Relaxed structures: PdTeSe

One point defect at a time was put into PdTeSe: Se vacancy; Se interstitial. The perfect cell has 48 atoms. Its lattice was held, and the atoms relaxed.

PdTeSe (P21/m), relaxed in PBEsol:
{"group": "P2_1/m", "cell": {"a": 4.908, "b": 3.916, "c": 6.727, "beta": 90.76}, "sites": [["Pd", "2e", 0.009, 0.75, 0.2387], ["Se", "2e", 0.2685, 0.25, 0.0891], ["Te", "2e", 0.2703, 0.75, 0.5967]]}

A neutral Se vacancy in PdTeSe (P21/m), 48-atom cell, relaxed in PBEsol:
47
Lattice="-0.2695 7.8324 6.7212 -0.2695 -7.8324 6.7212 9.5436 0 6.9842" pbc="T T T"
Pd -0.019 -1.006 1.602
Te 1.169 -0.982 4.034
Te 1.168 2.937 3.998
Pd 4.662 0.928 5.256
Se 3.35 -0.988 6.214
Se 0.997 -6.871 7.339
Se 0.997 -2.919 7.339
Se 1.007 0.999 7.334
Se 1.007 4.875 7.334
Se 5.866 1.014 7.425
Se 5.918 -2.925 7.487
Pd -0.302 -4.895 8.33
Pd -0.289 -0.952 8.324
Pd -0.299 2.937 8.338
Pd 4.658 2.937 8.449
Pd 4.607 -4.895 8.469
Pd 4.608 -0.971 8.455
Te 3.233 1.023 9.514
Te 3.233 4.851 9.514
Te 3.22 -6.856 9.594
Te 3.22 -2.935 9.594
Te 8.112 -2.949 9.681
Te 8.109 0.932 9.69
Te 0.9 -0.976 10.755
Te 5.851 -0.909 10.833
Te 0.896 2.937 10.783
Te 5.851 6.783 10.833
Te 5.701 -4.895 10.957
Te 5.867 2.937 10.971
Pd 4.392 -2.886 11.977
Pd 4.411 0.992 11.964
Pd 4.411 4.883 11.964
Pd 9.287 -2.93 12.11
Pd 9.301 0.97 12.086
Pd 9.301 4.904 12.086
Se 3.081 -0.971 12.935
Se 3.081 2.937 12.951
Se 7.967 2.937 13.022
Se 7.979 -4.895 13.121
Se 7.984 -0.964 13.083
Se 7.984 6.838 13.083
Se 5.597 -2.972 14.146
Se 5.649 0.967 14.208
Pd 4.339 -0.987 15.176
Te 7.84 -2.89 16.412
Te 7.843 0.99 16.402
Pd 9.017 0.972 18.831

A neutral Se vacancy in PdTeSe (P21/m), 48-atom cell, relaxed in r2SCAN:
47
Lattice="-0.3718 7.8474 6.7831 -0.3718 -7.8474 6.7831 9.8615 0 6.9159" pbc="T T T"
Pd -0.064 -1.018 1.629
Te 1.137 2.943 4.037
Te 1.138 -0.983 4.085
Pd 4.804 0.911 5.215
Se 3.469 -1.008 6.158
Se 0.878 -6.894 7.447
Se 0.878 -2.916 7.447
Se 0.888 1.018 7.413
Se 5.929 1.02 7.436
Se 0.888 4.868 7.413
Se 6.016 -2.936 7.518
Pd -0.45 -4.905 8.424
Pd -0.436 -0.944 8.412
Pd -0.437 2.943 8.433
Pd 4.662 -4.905 8.493
Pd 4.673 -0.971 8.471
Pd 4.693 2.943 8.469
Te 3.283 1.016 9.543
Te 3.283 4.87 9.543
Te 3.259 -6.872 9.611
Te 8.375 -2.961 9.64
Te 3.259 -2.937 9.611
Te 8.341 0.918 9.647
Te 0.767 -0.979 10.868
Te 5.973 -0.889 10.851
Te 0.786 2.943 10.912
Te 5.973 6.774 10.851
Te 5.745 -4.905 11.004
Te 6.001 2.943 11.04
Pd 4.432 -2.873 11.998
Pd 4.492 0.997 11.994
Pd 9.548 0.972 12.045
Pd 4.492 4.889 11.994
Pd 9.548 4.914 12.045
Pd 9.557 -2.939 12.092
Se 3.097 -0.954 12.941
Se 8.208 -0.973 13.04
Se 3.099 2.943 12.955
Se 8.15 2.943 12.958
Se 8.208 6.859 13.04
Se 8.212 -4.905 13.096
Se 5.558 -2.982 14.219
Se 5.644 0.974 14.302
Pd 4.302 -0.99 15.254
Te 7.969 -2.88 16.43
Te 8.004 0.999 16.424
Pd 9.185 0.977 18.875

A neutral Se interstitial in PdTeSe (P21/m), 48-atom cell, relaxed in PBEsol:
49
Lattice="-0.2695 7.8324 6.7212 -0.2695 -7.8324 6.7212 9.5436 0 6.9842" pbc="T T T"
Te 1.156 -0.979 3.942
Te 1.151 2.954 4.039
Pd 4.663 1.01 5.276
Se 3.481 -0.979 6.279
Se 3.338 2.979 6.252
Pd 1.043 -0.979 6.757
Se 1.246 -3.381 7.222
Se 1.246 1.423 7.222
Se 0.973 -6.886 7.369
Se 0.973 4.928 7.369
Se 5.947 -2.952 7.506
Se 5.947 0.994 7.506
Pd 4.601 -4.894 8.491
Pd 4.646 -0.979 8.498
Pd 4.601 2.936 8.491
Pd 9.445 -0.979 8.576
Te 3.188 -6.842 9.599
Te 3.19 -2.923 9.58
Te 3.19 0.965 9.58
Te 3.188 4.884 9.599
Te 8.045 -2.907 9.707
Te 8.045 0.949 9.707
Te 0.881 2.921 10.761
Te 5.766 -4.85 10.919
Te 5.835 -0.979 10.911
Te 5.766 2.892 10.919
Te 5.795 6.853 10.925
Te 0.929 -0.979 10.985
Pd 4.357 -2.886 12.013
Pd 4.357 0.928 12.013
Pd 4.394 4.864 11.998
Pd 9.27 -2.966 12.093
Pd 9.27 1.008 12.093
Pd 9.239 4.872 12.156
Se 7.851 -0.979 12.947
Se 2.987 -0.979 13.008
Se 3.068 2.895 12.974
Se 7.91 -4.898 13.115
Se 7.91 2.94 13.115
Se 7.889 6.853 13.079
Se 5.601 -2.923 14.226
Se 5.601 0.965 14.226
Pd 4.31 -0.979 15.245
Pd 9.195 -4.937 15.337
Pd 9.195 2.979 15.337
Se 9.012 -0.979 15.562
Te 7.668 -3.155 16.549
Te 7.668 1.197 16.549
Pd 8.97 1.002 18.877
